Relaxed structures: C18H8S4

In C18H8S4, every S atom was replaced by O or Se. Each began in the structure of C18H8S4, and the atoms and the lattice relaxed within its symmetry.

C18H8S4 (P21/c), relaxed in HSE06+D3 (VASP):
{"group": "P2_1/c", "cell": {"a": 5.903, "b": 7.931, "c": 31.029, "beta": 91.96}, "sites": [["C", "4e", 0.0139, 0.2295, 0.8382], ["C", "4e", 0.0223, 0.7013, 0.6183], ["C", "4e", 0.031, 0.1942, 0.9561], ["C", "4e", 0.1116, 0.736, 0.8606], ["C", "4e", 0.1213, 0.2419, 0.9185], ["C", "4e", 0.149, 0.676, 0.6922], ["C", "4e", 0.1493, 0.7053, 0.8175], ["C", "4e", 0.1539, 0.6848, 0.7383], ["C", "4e", 0.2249, 0.6207, 0.6057], ["C", "4e", 0.2795, 0.6849, 0.8902], ["C", "4e", 0.3461, 0.6173, 0.7577], ["C", "4e", 0.3507, 0.625, 0.8037], ["C", "4e", 0.3509, 0.5962, 0.6785], ["C", "4e", 0.3725, 0.0658, 0.5859], ["C", "4e", 0.3911, 0.5682, 0.6354], ["C", "4e", 0.4583, 0.1191, 0.5484], ["C", "4e", 0.4807, 0.6026, 0.8775], ["C", "4e", 0.4856, 0.072, 0.666], ["H", "4e", 0.0406, 0.201, 0.1294], ["H", "4e", 0.1039, 0.208, 0.9882], ["H", "4e", 0.1673, 0.2085, 0.3283], ["H", "4e", 0.2105, 0.0032, 0.5879], ["H", "4e", 0.2843, 0.1967, 0.4165], ["H", "4e", 0.3326, 0.0097, 0.6759], ["H", "4e", 0.3818, 0.1075, 0.5164], ["H", "4e", 0.4553, 0.0069, 0.8745], ["S", "4e", 0.033, 0.2397, 0.225], ["S", "4e", 0.23, 0.5991, 0.5504], ["S", "4e", 0.2807, 0.714, 0.9452], ["S", "4e", 0.4671, 0.0412, 0.7789]]}

C18H8S4 (P21/c), relaxed in rVV10 (our DFT code):
{"group": "P2_1/c", "cell": {"a": 5.83, "b": 7.696, "c": 30.999, "beta": 91.43}, "sites": [["C", "4e", 0.0181, 0.232, 0.8388], ["C", "4e", 0.0199, 0.7026, 0.6172], ["C", "4e", 0.0348, 0.194, 0.9578], ["C", "4e", 0.1031, 0.7371, 0.8617], ["C", "4e", 0.1266, 0.2429, 0.9196], ["C", "4e", 0.1434, 0.7055, 0.8183], ["C", "4e", 0.1483, 0.6779, 0.6918], ["C", "4e", 0.1519, 0.6863, 0.738], ["C", "4e", 0.2284, 0.6205, 0.6044], ["C", "4e", 0.2748, 0.6862, 0.8913], ["C", "4e", 0.3483, 0.6186, 0.7578], ["C", "4e", 0.3509, 0.6249, 0.804], ["C", "4e", 0.356, 0.5973, 0.6776], ["C", "4e", 0.3681, 0.0667, 0.5849], ["C", "4e", 0.3985, 0.5683, 0.6341], ["C", "4e", 0.4556, 0.1215, 0.5468], ["C", "4e", 0.4819, 0.0713, 0.6655], ["C", "4e", 0.4821, 0.6026, 0.8785], ["H", "4e", 0.0534, 0.1991, 0.1281], ["H", "4e", 0.1093, 0.2066, 0.9901], ["H", "4e", 0.1753, 0.2047, 0.3288], ["H", "4e", 0.2017, 0.0036, 0.5872], ["H", "4e", 0.2938, 0.1951, 0.4173], ["H", "4e", 0.3246, 0.0084, 0.6757], ["H", "4e", 0.3782, 0.1103, 0.5147], ["H", "4e", 0.4435, 0.0066, 0.876], ["S", "4e", 0.0449, 0.2391, 0.2247], ["S", "4e", 0.2352, 0.5965, 0.5482], ["S", "4e", 0.2742, 0.7183, 0.9472], ["S", "4e", 0.4555, 0.0426, 0.7794]]}

C18H8S4 (P21/c), relaxed in r2SCAN+D3(BJ) (our DFT code):
{"group": "P2_1/c", "cell": {"a": 5.824, "b": 7.733, "c": 30.941, "beta": 91.63}, "sites": [["C", "4e", 0.0175, 0.2308, 0.8386], ["C", "4e", 0.0206, 0.7023, 0.6177], ["C", "4e", 0.0325, 0.1947, 0.957], ["C", "4e", 0.1049, 0.7362, 0.8611], ["C", "4e", 0.1249, 0.2427, 0.9191], ["C", "4e", 0.1453, 0.7056, 0.8179], ["C", "4e", 0.148, 0.6769, 0.692], ["C", "4e", 0.1523, 0.6859, 0.7381], ["C", "4e", 0.2283, 0.6212, 0.605], ["C", "4e", 0.2753, 0.6849, 0.8907], ["C", "4e", 0.3483, 0.6183, 0.7578], ["C", "4e", 0.3517, 0.6253, 0.8038], ["C", "4e", 0.3546, 0.5967, 0.678], ["C", "4e", 0.3696, 0.0662, 0.5854], ["C", "4e", 0.3972, 0.5686, 0.6347], ["C", "4e", 0.4577, 0.1199, 0.5475], ["C", "4e", 0.4818, 0.6024, 0.878], ["C", "4e", 0.482, 0.072, 0.6657], ["H", "4e", 0.0507, 0.2005, 0.1288], ["H", "4e", 0.1061, 0.2076, 0.9892], ["H", "4e", 0.1738, 0.2065, 0.3286], ["H", "4e", 0.2041, 0.0037, 0.5875], ["H", "4e", 0.291, 0.1958, 0.417], ["H", "4e", 0.3257, 0.0098, 0.6757], ["H", "4e", 0.381, 0.1083, 0.5155], ["H", "4e", 0.4458, 0.0075, 0.8753], ["S", "4e", 0.0411, 0.239, 0.2249], ["S", "4e", 0.2351, 0.5986, 0.5492], ["S", "4e", 0.2745, 0.7153, 0.9463], ["S", "4e", 0.4589, 0.0419, 0.7792]]}

C18H8O4 (P21/c), relaxed in HSE06+D3 (VASP):
{"group": "P2_1/c", "cell": {"a": 5.845, "b": 7.276, "c": 29.042, "beta": 93.02}, "sites": [["C", "4e", 0.003, 0.2365, 0.3876], ["C", "4e", 0.0134, 0.7328, 0.5362], ["C", "4e", 0.053, 0.2067, 0.3418], ["C", "4e", 0.1139, 0.7426, 0.6915], ["C", "4e", 0.1147, 0.7039, 0.3597], ["C", "4e", 0.1253, 0.2076, 0.4313], ["C", "4e", 0.1427, 0.7476, 0.7404], ["C", "4e", 0.1682, 0.7379, 0.3149], ["C", "4e", 0.2085, 0.686, 0.6016], ["C", "4e", 0.2861, 0.7463, 0.8919], ["C", "4e", 0.3259, 0.665, 0.6787], ["C", "4e", 0.3519, 0.6794, 0.7533], ["C", "4e", 0.3791, 0.1449, 0.5747], ["C", "4e", 0.3797, 0.6345, 0.6337], ["C", "4e", 0.3803, 0.6845, 0.8022], ["C", "4e", 0.4526, 0.1362, 0.6642], ["C", "4e", 0.4824, 0.7081, 0.9574], ["C", "4e", 0.4976, 0.6684, 0.8815], ["H", "4e", 0.0043, 0.2255, 0.0008], ["H", "4e", 0.0454, 0.1425, 0.1315], ["H", "4e", 0.2092, 0.0891, 0.5684], ["H", "4e", 0.2139, 0.1475, 0.3326], ["H", "4e", 0.2907, 0.0784, 0.6732], ["H", "4e", 0.2944, 0.1499, 0.4369], ["H", "4e", 0.4594, 0.0752, 0.8753], ["H", "4e", 0.4996, 0.2208, 0.5056], ["O", "4e", 0.0233, 0.7001, 0.2772], ["O", "4e", 0.2178, 0.6679, 0.5551], ["O", "4e", 0.2775, 0.7299, 0.4383], ["O", "4e", 0.4708, 0.6269, 0.7164]]}

C18H8O4 (P21/c), relaxed in rVV10 (our DFT code):
{"group": "P2_1/c", "cell": {"a": 5.747, "b": 7.076, "c": 29.057, "beta": 93.06}, "sites": [["C", "4e", 0.0066, 0.7308, 0.5344], ["C", "4e", 0.0091, 0.2382, 0.3888], ["C", "4e", 0.0612, 0.2095, 0.3427], ["C", "4e", 0.1071, 0.7067, 0.3602], ["C", "4e", 0.1102, 0.7387, 0.691], ["C", "4e", 0.1348, 0.2089, 0.4326], ["C", "4e", 0.1389, 0.7438, 0.74], ["C", "4e", 0.1632, 0.7414, 0.3152], ["C", "4e", 0.2086, 0.6833, 0.6004], ["C", "4e", 0.2827, 0.7435, 0.8928], ["C", "4e", 0.3287, 0.6608, 0.678], ["C", "4e", 0.3542, 0.6748, 0.7534], ["C", "4e", 0.3731, 0.1423, 0.5732], ["C", "4e", 0.382, 0.6797, 0.8025], ["C", "4e", 0.3846, 0.6307, 0.6327], ["C", "4e", 0.4469, 0.1311, 0.6634], ["C", "4e", 0.4849, 0.7084, 0.9591], ["C", "4e", 0.4992, 0.1639, 0.6174], ["H", "4e", 0.0122, 0.2225, 0.0029], ["H", "4e", 0.0578, 0.1447, 0.131], ["H", "4e", 0.1985, 0.0863, 0.5668], ["H", "4e", 0.2269, 0.1507, 0.3334], ["H", "4e", 0.2804, 0.0725, 0.6723], ["H", "4e", 0.3084, 0.1501, 0.4381], ["H", "4e", 0.4499, 0.0712, 0.8765], ["H", "4e", 0.4965, 0.2242, 0.5038], ["O", "4e", 0.0131, 0.7031, 0.277], ["O", "4e", 0.2188, 0.6642, 0.5532], ["O", "4e", 0.2725, 0.7291, 0.4397], ["O", "4e", 0.4793, 0.6218, 0.7162]]}

C18H8O4 (P21/c), relaxed in r2SCAN+D3(BJ) (our DFT code):
{"group": "P2_1/c", "cell": {"a": 5.762, "b": 7.086, "c": 29.006, "beta": 93.06}, "sites": [["C", "4e", 0.008, 0.7331, 0.5357], ["C", "4e", 0.0087, 0.237, 0.3878], ["C", "4e", 0.0602, 0.2086, 0.3419], ["C", "4e", 0.1101, 0.7402, 0.6915], ["C", "4e", 0.1104, 0.7071, 0.3599], ["C", "4e", 0.1334, 0.2079, 0.4315], ["C", "4e", 0.1399, 0.7451, 0.7404], ["C", "4e", 0.166, 0.7409, 0.3151], ["C", "4e", 0.2075, 0.6859, 0.6013], ["C", "4e", 0.2851, 0.7432, 0.8923], ["C", "4e", 0.3271, 0.6634, 0.6785], ["C", "4e", 0.3542, 0.677, 0.7534], ["C", "4e", 0.3728, 0.1436, 0.5741], ["C", "4e", 0.3825, 0.6338, 0.6334], ["C", "4e", 0.3831, 0.6815, 0.8023], ["C", "4e", 0.4466, 0.1334, 0.6639], ["C", "4e", 0.4855, 0.7079, 0.9581], ["C", "4e", 0.4984, 0.1653, 0.6181], ["H", "4e", 0.0101, 0.2256, 0.0014], ["H", "4e", 0.0531, 0.1458, 0.1313], ["H", "4e", 0.1996, 0.0883, 0.5678], ["H", "4e", 0.2245, 0.1502, 0.3327], ["H", "4e", 0.2813, 0.0759, 0.6728], ["H", "4e", 0.3058, 0.1501, 0.437], ["H", "4e", 0.4532, 0.0751, 0.8757], ["H", "4e", 0.4964, 0.2223, 0.505], ["O", "4e", 0.0174, 0.7032, 0.2773], ["O", "4e", 0.2174, 0.668, 0.5545], ["O", "4e", 0.2758, 0.731, 0.4388], ["O", "4e", 0.476, 0.6252, 0.7163]]}

C18H8Se4 (P21/c), relaxed in HSE06+D3 (VASP):
{"group": "P2_1/c", "cell": {"a": 6.086, "b": 8.157, "c": 31.746, "beta": 90.76}, "sites": [["C", "4e", 0.0076, 0.7136, 0.3346], ["C", "4e", 0.0374, 0.1907, 0.0501], ["C", "4e", 0.0391, 0.6867, 0.3776], ["C", "4e", 0.1068, 0.2319, 0.0891], ["C", "4e", 0.1099, 0.7188, 0.1378], ["C", "4e", 0.1436, 0.6888, 0.1803], ["C", "4e", 0.1617, 0.6665, 0.2613], ["C", "4e", 0.1645, 0.6585, 0.3063], ["C", "4e", 0.2322, 0.6058, 0.3919], ["C", "4e", 0.2727, 0.6682, 0.1106], ["C", "4e", 0.3362, 0.6099, 0.196], ["C", "4e", 0.339, 0.602, 0.2411], ["C", "4e", 0.3574, 0.5801, 0.322], ["C", "4e", 0.3857, 0.046, 0.4083], ["C", "4e", 0.3934, 0.5532, 0.3646], ["C", "4e", 0.4505, 0.0938, 0.4471], ["C", "4e", 0.465, 0.5862, 0.1249], ["C", "4e", 0.4943, 0.5563, 0.1678], ["H", "4e", 0.0364, 0.2187, 0.8735], ["H", "4e", 0.1215, 0.2122, 0.0208], ["H", "4e", 0.1388, 0.2235, 0.6766], ["H", "4e", 0.2318, 0.5172, 0.9024], ["H", "4e", 0.2612, 0.2057, 0.5951], ["H", "4e", 0.3592, 0.5062, 0.8209], ["H", "4e", 0.3625, 0.0769, 0.4761], ["H", "4e", 0.4591, 0.5076, 0.624], ["Se", "4e", 0.0495, 0.2486, 0.2767], ["Se", "4e", 0.235, 0.5835, 0.4507], ["Se", "4e", 0.2764, 0.6995, 0.0521], ["Se", "4e", 0.45, 0.0197, 0.221]]}

C18H8Se4 (P21/c), relaxed in rVV10 (our DFT code):
{"group": "P2_1/c", "cell": {"a": 5.993, "b": 7.936, "c": 31.675, "beta": 91.46}, "sites": [["C", "4e", 0.0051, 0.7201, 0.3355], ["C", "4e", 0.0374, 0.6897, 0.3789], ["C", "4e", 0.0423, 0.1906, 0.0481], ["C", "4e", 0.101, 0.723, 0.1363], ["C", "4e", 0.1113, 0.2351, 0.0877], ["C", "4e", 0.1369, 0.6923, 0.1793], ["C", "4e", 0.1607, 0.672, 0.2617], ["C", "4e", 0.1654, 0.6642, 0.307], ["C", "4e", 0.2352, 0.6047, 0.3935], ["C", "4e", 0.2677, 0.6718, 0.1092], ["C", "4e", 0.3355, 0.6122, 0.1956], ["C", "4e", 0.3409, 0.6063, 0.241], ["C", "4e", 0.3637, 0.5833, 0.3232], ["C", "4e", 0.3816, 0.0468, 0.4092], ["C", "4e", 0.4008, 0.5529, 0.3662], ["C", "4e", 0.4463, 0.0959, 0.4488], ["C", "4e", 0.4658, 0.5876, 0.1239], ["C", "4e", 0.4967, 0.5567, 0.1674], ["H", "4e", 0.0495, 0.2133, 0.8754], ["H", "4e", 0.1283, 0.2112, 0.0187], ["H", "4e", 0.1445, 0.214, 0.6759], ["H", "4e", 0.2238, 0.5177, 0.9028], ["H", "4e", 0.2687, 0.1995, 0.594], ["H", "4e", 0.3531, 0.508, 0.8211], ["H", "4e", 0.3561, 0.0788, 0.4778], ["H", "4e", 0.4481, 0.5101, 0.6222], ["Se", "4e", 0.063, 0.2467, 0.7771], ["Se", "4e", 0.2386, 0.5763, 0.4534], ["Se", "4e", 0.2702, 0.7059, 0.0495], ["Se", "4e", 0.4359, 0.0238, 0.2204]]}

C18H8Se4 (P21/c), relaxed in r2SCAN+D3(BJ) (our DFT code):
{"group": "P2_1/c", "cell": {"a": 5.987, "b": 7.989, "c": 31.623, "beta": 91.12}, "sites": [["C", "4e", 0.0043, 0.7162, 0.3352], ["C", "4e", 0.0371, 0.6878, 0.3785], ["C", "4e", 0.0386, 0.1914, 0.0487], ["C", "4e", 0.1034, 0.7201, 0.1373], ["C", "4e", 0.1099, 0.2338, 0.0881], ["C", "4e", 0.1393, 0.69, 0.18], ["C", "4e", 0.1602, 0.6687, 0.2616], ["C", "4e", 0.1637, 0.6604, 0.3068], ["C", "4e", 0.2345, 0.6047, 0.3929], ["C", "4e", 0.2688, 0.6686, 0.1101], ["C", "4e", 0.3366, 0.6101, 0.196], ["C", "4e", 0.3407, 0.6032, 0.2412], ["C", "4e", 0.3609, 0.5801, 0.3227], ["C", "4e", 0.3831, 0.0448, 0.4088], ["C", "4e", 0.3985, 0.5517, 0.3655], ["C", "4e", 0.4496, 0.0932, 0.4479], ["C", "4e", 0.4659, 0.5854, 0.1245], ["C", "4e", 0.497, 0.5552, 0.1677], ["H", "4e", 0.046, 0.2166, 0.8742], ["H", "4e", 0.1229, 0.2129, 0.0194], ["H", "4e", 0.1447, 0.2194, 0.6761], ["H", "4e", 0.226, 0.5189, 0.9028], ["H", "4e", 0.2669, 0.2022, 0.5941], ["H", "4e", 0.3536, 0.5084, 0.8209], ["H", "4e", 0.3607, 0.0764, 0.477], ["H", "4e", 0.4513, 0.5103, 0.6231], ["Se", "4e", 0.0573, 0.2492, 0.7767], ["Se", "4e", 0.2389, 0.5806, 0.4521], ["Se", "4e", 0.2708, 0.7008, 0.0511], ["Se", "4e", 0.4423, 0.0201, 0.2206]]}

C18H8Se4 (P21/c), held on the lattice of C18H8S4, relaxed in HSE06+D3 (VASP):
{"group": "P2_1/c", "cell": {"a": 5.912, "b": 7.926, "c": 31.032, "beta": 91.97}, "sites": [["C", "4e", 0.0073, 0.6762, 0.6219], ["C", "4e", 0.0175, 0.2018, 0.8341], ["C", "4e", 0.0829, 0.1827, 0.9523], ["C", "4e", 0.1355, 0.7102, 0.8668], ["C", "4e", 0.1487, 0.2233, 0.9125], ["C", "4e", 0.1498, 0.6441, 0.6949], ["C", "4e", 0.1556, 0.6493, 0.7409], ["C", "4e", 0.1585, 0.6756, 0.8235], ["C", "4e", 0.204, 0.5941, 0.6076], ["C", "4e", 0.3109, 0.6604, 0.8946], ["C", "4e", 0.3339, 0.035, 0.5856], ["C", "4e", 0.3433, 0.5831, 0.7617], ["C", "4e", 0.3462, 0.5652, 0.6791], ["C", "4e", 0.3522, 0.5929, 0.8077], ["C", "4e", 0.3755, 0.5393, 0.6356], ["C", "4e", 0.3903, 0.0877, 0.5462], ["C", "4e", 0.4777, 0.039, 0.6634], ["C", "4e", 0.4957, 0.0742, 0.6197], ["H", "4e", 0.0115, 0.2243, 0.1218], ["H", "4e", 0.1665, 0.2347, 0.3229], ["H", "4e", 0.1741, 0.2038, 0.9825], ["H", "4e", 0.1774, 0.5311, 0.0912], ["H", "4e", 0.2935, 0.0694, 0.5164], ["H", "4e", 0.3075, 0.2139, 0.4068], ["H", "4e", 0.3311, 0.5278, 0.1746], ["H", "4e", 0.4747, 0.5225, 0.3758], ["Se", "4e", 0.0523, 0.2334, 0.7205], ["Se", "4e", 0.1978, 0.5735, 0.5476], ["Se", "4e", 0.3299, 0.6985, 0.954], ["Se", "4e", 0.4464, 0.0023, 0.7769]]}

C18H8Se4 (P21/c), held on the lattice of C18H8S4, relaxed in rVV10 (our DFT code):
{"group": "P2_1/c", "cell": {"a": 5.83, "b": 7.696, "c": 31.0, "beta": 91.42}, "sites": [["C", "4e", 0.0022, 0.677, 0.6215], ["C", "4e", 0.0223, 0.2045, 0.8341], ["C", "4e", 0.0932, 0.1822, 0.9532], ["C", "4e", 0.129, 0.7097, 0.8681], ["C", "4e", 0.1492, 0.645, 0.6948], ["C", "4e", 0.1533, 0.6728, 0.8246], ["C", "4e", 0.1537, 0.6478, 0.741], ["C", "4e", 0.1579, 0.2246, 0.9128], ["C", "4e", 0.2035, 0.5919, 0.6067], ["C", "4e", 0.3092, 0.661, 0.8958], ["C", "4e", 0.3268, 0.0331, 0.5847], ["C", "4e", 0.3447, 0.5798, 0.7621], ["C", "4e", 0.3508, 0.565, 0.6783], ["C", "4e", 0.3524, 0.5885, 0.8083], ["C", "4e", 0.3806, 0.5377, 0.6345], ["C", "4e", 0.3826, 0.0884, 0.5447], ["C", "4e", 0.4735, 0.0338, 0.6627], ["C", "4e", 0.4921, 0.0719, 0.6187], ["H", "4e", 0.0223, 0.2237, 0.1202], ["H", "4e", 0.1667, 0.5347, 0.0906], ["H", "4e", 0.1738, 0.2292, 0.3225], ["H", "4e", 0.1875, 0.203, 0.9833], ["H", "4e", 0.2834, 0.0705, 0.515], ["H", "4e", 0.3202, 0.211, 0.4065], ["H", "4e", 0.324, 0.5359, 0.1741], ["H", "4e", 0.466, 0.5251, 0.3774], ["Se", "4e", 0.0654, 0.2307, 0.7197], ["Se", "4e", 0.1962, 0.5666, 0.5458], ["Se", "4e", 0.328, 0.7047, 0.9561], ["Se", "4e", 0.4339, 0.0009, 0.7774]]}

C18H8Se4 (P21/c), held on the lattice of C18H8S4, relaxed in r2SCAN+D3(BJ) (our DFT code):
{"group": "P2_1/c", "cell": {"a": 5.83, "b": 7.727, "c": 30.956, "beta": 91.57}, "sites": [["C", "4e", 0.0035, 0.6772, 0.6218], ["C", "4e", 0.0218, 0.2039, 0.834], ["C", "4e", 0.0885, 0.1824, 0.9526], ["C", "4e", 0.1295, 0.7097, 0.8673], ["C", "4e", 0.1484, 0.6451, 0.695], ["C", "4e", 0.1536, 0.6488, 0.741], ["C", "4e", 0.1547, 0.6742, 0.8239], ["C", "4e", 0.1548, 0.2245, 0.9125], ["C", "4e", 0.2042, 0.5934, 0.6073], ["C", "4e", 0.3079, 0.6603, 0.8951], ["C", "4e", 0.3309, 0.0334, 0.5852], ["C", "4e", 0.3447, 0.5815, 0.7618], ["C", "4e", 0.3491, 0.5655, 0.6787], ["C", "4e", 0.353, 0.5907, 0.8078], ["C", "4e", 0.3795, 0.5389, 0.6351], ["C", "4e", 0.3893, 0.0873, 0.5455], ["C", "4e", 0.4745, 0.0361, 0.6632], ["C", "4e", 0.494, 0.0727, 0.6193], ["H", "4e", 0.0208, 0.2245, 0.1212], ["H", "4e", 0.1715, 0.5336, 0.0908], ["H", "4e", 0.1727, 0.2309, 0.3225], ["H", "4e", 0.1817, 0.2026, 0.9827], ["H", "4e", 0.2918, 0.0696, 0.5157], ["H", "4e", 0.3163, 0.2118, 0.4066], ["H", "4e", 0.3254, 0.5322, 0.1744], ["H", "4e", 0.4679, 0.5232, 0.3766], ["Se", "4e", 0.0603, 0.2318, 0.72], ["Se", "4e", 0.1973, 0.5698, 0.547], ["Se", "4e", 0.3252, 0.7009, 0.9547], ["Se", "4e", 0.4392, 0.0022, 0.7772]]}
